Relaxed structures: Cd2Hg3ZnS6

In Cd2Hg3ZnS6, every Cd atom was replaced by Mg or Pb. Each began in the structure of Cd2Hg3ZnS6, and the atoms and the lattice relaxed within its symmetry.

Cd2Hg3ZnS6 (P3m1), relaxed in B1WC (VASP):
{"group": "P3m1", "cell": {"a": 4.071, "c": 20.078}, "sites": [["Cd", "1a", 0, 0, 0.4964], ["Cd", "1c", "2/3", "1/3", 0.0088], ["Hg", "1a", 0, 0, 0.8391], ["Hg", "1c", "2/3", "1/3", 0.3272], ["Hg", "1c", "2/3", "1/3", 0.6676], ["S", "1a", 0, 0, 0.2817], ["S", "1a", 0, 0, 0.6218], ["S", "1a", 0, 0, 0.9648], ["S", "1c", "2/3", "1/3", 0.1345], ["S", "1c", "2/3", "1/3", 0.4529], ["S", "1c", "2/3", "1/3", 0.7933], ["Zn", "1a", 0, 0, 0.166]]}

Cd2Hg3ZnS6 (P3m1), relaxed in HSE06 (VASP):
{"group": "P3m1", "cell": {"a": 4.123, "c": 20.279}, "sites": [["Cd", "1a", 0, 0, 0.4963], ["Cd", "1c", "2/3", "1/3", 0.0082], ["Hg", "1a", 0, 0, 0.8386], ["Hg", "1c", "2/3", "1/3", 0.3272], ["Hg", "1c", "2/3", "1/3", 0.6674], ["S", "1a", 0, 0, 0.2823], ["S", "1a", 0, 0, 0.6222], ["S", "1a", 0, 0, 0.9646], ["S", "1c", "2/3", "1/3", 0.1342], ["S", "1c", "2/3", "1/3", 0.4531], ["S", "1c", "2/3", "1/3", 0.7934], ["Zn", "1a", 0, 0, 0.1663]]}

Mg2Hg3ZnS6 (P3m1), relaxed in r2SCAN (GPAW):
{"group": "P3m1", "cell": {"a": 4.068, "c": 20.023}, "sites": [["Hg", "1a", 0, 0, 0.8432], ["Hg", "1c", "2/3", "1/3", 0.3295], ["Hg", "1c", "2/3", "1/3", 0.6662], ["Mg", "1a", 0, 0, 0.494], ["Mg", "1c", "2/3", "1/3", 0.0081], ["S", "1a", 0, 0, 0.28], ["S", "1a", 0, 0, 0.6165], ["S", "1a", 0, 0, 0.971], ["S", "1c", "2/3", "1/3", 0.1308], ["S", "1c", "2/3", "1/3", 0.4572], ["S", "1c", "2/3", "1/3", 0.7935], ["Zn", "1a", 0, 0, 0.1638]]}

Mg2Hg3ZnS6 (P3m1), relaxed in B1WC (VASP):
{"group": "P3m1", "cell": {"a": 4.035, "c": 19.757}, "sites": [["Hg", "1a", 0, 0, 0.842], ["Hg", "1c", "2/3", "1/3", 0.3295], ["Hg", "1c", "2/3", "1/3", 0.666], ["Mg", "1a", 0, 0, 0.4943], ["Mg", "1c", "2/3", "1/3", 0.0073], ["S", "1a", 0, 0, 0.2815], ["S", "1a", 0, 0, 0.618], ["S", "1a", 0, 0, 0.9698], ["S", "1c", "2/3", "1/3", 0.131], ["S", "1c", "2/3", "1/3", 0.4573], ["S", "1c", "2/3", "1/3", 0.7937], ["Zn", "1a", 0, 0, 0.1637]]}

Pb2Hg3ZnS6 (P3m1), unstable to distortion according to a learned potential, relaxed in r2SCAN (GPAW):
{"group": "P3m1", "cell": {"a": 4.143, "c": 22.402}, "sites": [["Hg", "1a", 0, 0, 0.8296], ["Hg", "1c", "2/3", "1/3", 0.3178], ["Hg", "1c", "2/3", "1/3", 0.6753], ["Pb", "1a", 0, 0, 0.498], ["Pb", "1c", "2/3", "1/3", 0.0097], ["S", "1a", 0, 0, 0.2823], ["S", "1a", 0, 0, 0.6372], ["S", "1a", 0, 0, 0.9482], ["S", "1c", "2/3", "1/3", 0.1503], ["S", "1c", "2/3", "1/3", 0.4364], ["S", "1c", "2/3", "1/3", 0.7934], ["Zn", "1a", 0, 0, 0.1758]]}

Pb2Hg3ZnS6 (P3m1), unstable to distortion according to a learned potential, relaxed in B1WC (VASP):
{"group": "P3m1", "cell": {"a": 4.096, "c": 22.137}, "sites": [["Hg", "1a", 0, 0, 0.8291], ["Hg", "1c", "2/3", "1/3", 0.3183], ["Hg", "1c", "2/3", "1/3", 0.6755], ["Pb", "1a", 0, 0, 0.4987], ["Pb", "1c", "2/3", "1/3", 0.0093], ["S", "1a", 0, 0, 0.2831], ["S", "1a", 0, 0, 0.6379], ["S", "1a", 0, 0, 0.9471], ["S", "1c", "2/3", "1/3", 0.1498], ["S", "1c", "2/3", "1/3", 0.4364], ["S", "1c", "2/3", "1/3", 0.7932], ["Zn", "1a", 0, 0, 0.1756]]}

Pb2Hg3ZnS6 (P3m1), unstable to distortion according to a learned potential, relaxed in HSE06 (VASP):
{"group": "P3m1", "cell": {"a": 4.151, "c": 22.399}, "sites": [["Hg", "1a", 0, 0, 0.8282], ["Hg", "1c", "2/3", "1/3", 0.3176], ["Hg", "1c", "2/3", "1/3", 0.675], ["Pb", "1a", 0, 0, 0.498], ["Pb", "1c", "2/3", "1/3", 0.0082], ["S", "1a", 0, 0, 0.2841], ["S", "1a", 0, 0, 0.6387], ["S", "1a", 0, 0, 0.9475], ["S", "1c", "2/3", "1/3", 0.15], ["S", "1c", "2/3", "1/3", 0.437], ["S", "1c", "2/3", "1/3", 0.7938], ["Zn", "1a", 0, 0, 0.1759]]}

Mg2Hg3ZnS6 (P3m1), held on the lattice of Cd2Hg3ZnS6, relaxed in PBEsol (VASP):
{"group": "P3m1", "cell": {"a": 4.082, "c": 20.129}, "sites": [["Hg", "1a", 0, 0, 0.8419], ["Hg", "1c", "2/3", "1/3", 0.3293], ["Hg", "1c", "2/3", "1/3", 0.6663], ["Mg", "1a", 0, 0, 0.4945], ["Mg", "1c", "2/3", "1/3", 0.0075], ["S", "1a", 0, 0, 0.2813], ["S", "1a", 0, 0, 0.6181], ["S", "1a", 0, 0, 0.9693], ["S", "1c", "2/3", "1/3", 0.1311], ["S", "1c", "2/3", "1/3", 0.4566], ["S", "1c", "2/3", "1/3", 0.7934], ["Zn", "1a", 0, 0, 0.1645]]}

Mg2Hg3ZnS6 (P3m1), held on the lattice of Cd2Hg3ZnS6, relaxed in r2SCAN (GPAW):
{"group": "P3m1", "cell": {"a": 4.113, "c": 20.329}, "sites": [["Hg", "1a", 0, 0, 0.8428], ["Hg", "1c", "2/3", "1/3", 0.3293], ["Hg", "1c", "2/3", "1/3", 0.6662], ["Mg", "1a", 0, 0, 0.4944], ["Mg", "1c", "2/3", "1/3", 0.0082], ["S", "1a", 0, 0, 0.2803], ["S", "1a", 0, 0, 0.6168], ["S", "1a", 0, 0, 0.9705], ["S", "1c", "2/3", "1/3", 0.1307], ["S", "1c", "2/3", "1/3", 0.4569], ["S", "1c", "2/3", "1/3", 0.7934], ["Zn", "1a", 0, 0, 0.1646]]}

Mg2Hg3ZnS6 (P3m1), held on the lattice of Cd2Hg3ZnS6, relaxed in B1WC (VASP):
{"group": "P3m1", "cell": {"a": 4.071, "c": 20.078}, "sites": [["Hg", "1a", 0, 0, 0.8416], ["Hg", "1c", "2/3", "1/3", 0.3295], ["Hg", "1c", "2/3", "1/3", 0.6663], ["Mg", "1a", 0, 0, 0.4948], ["Mg", "1c", "2/3", "1/3", 0.0073], ["S", "1a", 0, 0, 0.2816], ["S", "1a", 0, 0, 0.6183], ["S", "1a", 0, 0, 0.969], ["S", "1c", "2/3", "1/3", 0.1308], ["S", "1c", "2/3", "1/3", 0.4567], ["S", "1c", "2/3", "1/3", 0.7934], ["Zn", "1a", 0, 0, 0.1646]]}

Mg2Hg3ZnS6 (P3m1), held on the lattice of Cd2Hg3ZnS6, relaxed in HSE06 (VASP):
{"group": "P3m1", "cell": {"a": 4.123, "c": 20.279}, "sites": [["Hg", "1a", 0, 0, 0.8414], ["Hg", "1c", "2/3", "1/3", 0.3297], ["Hg", "1c", "2/3", "1/3", 0.6657], ["Mg", "1a", 0, 0, 0.495], ["Mg", "1c", "2/3", "1/3", 0.007], ["S", "1a", 0, 0, 0.2822], ["S", "1a", 0, 0, 0.6181], ["S", "1a", 0, 0, 0.9692], ["S", "1c", "2/3", "1/3", 0.13], ["S", "1c", "2/3", "1/3", 0.4575], ["S", "1c", "2/3", "1/3", 0.7935], ["Zn", "1a", 0, 0, 0.1647]]}
